Relaxed structures: TaS2

In TaS2, a fraction x of the S atoms was replaced by Te. Every composition used one cell of 12 atoms with 8 of these sites, and the atoms and the lattice relaxed.

TaS2 (Cm), relaxed in rev-vdW-DF2 (Quantum ESPRESSO):
{"group": "Cm", "cell": {"a": 5.782, "b": 3.339, "c": 12.037, "beta": 99.15}, "sites": [["S", "2a", 0.0441, 0.5, 0.6333], ["S", "2a", 0.21, 0.5, 0.1299], ["S", "2a", 0.2898, 0, 0.8695], ["S", "2a", 0.4573, 0, 0.371], ["Ta", "2a", 0.3344, 0.5, 0.5025], ["Ta", "2a", 0.4998, 0.5, 0.9997]]}

TaTe2 (Cm), relaxed in rev-vdW-DF2 (Quantum ESPRESSO):
{"group": "Cm", "cell": {"a": 6.379, "b": 3.685, "c": 13.818, "beta": 98.92}, "sites": [["Ta", "2a", 0.3353, 0.5, 0.5026], ["Ta", "2a", 0.4989, 0.5, 0.9996], ["Te", "2a", 0.0459, 0.5, 0.6351], ["Te", "2a", 0.2104, 0.5, 0.1333], ["Te", "2a", 0.2879, 0, 0.8664], ["Te", "2a", 0.457, 0, 0.3689]]}
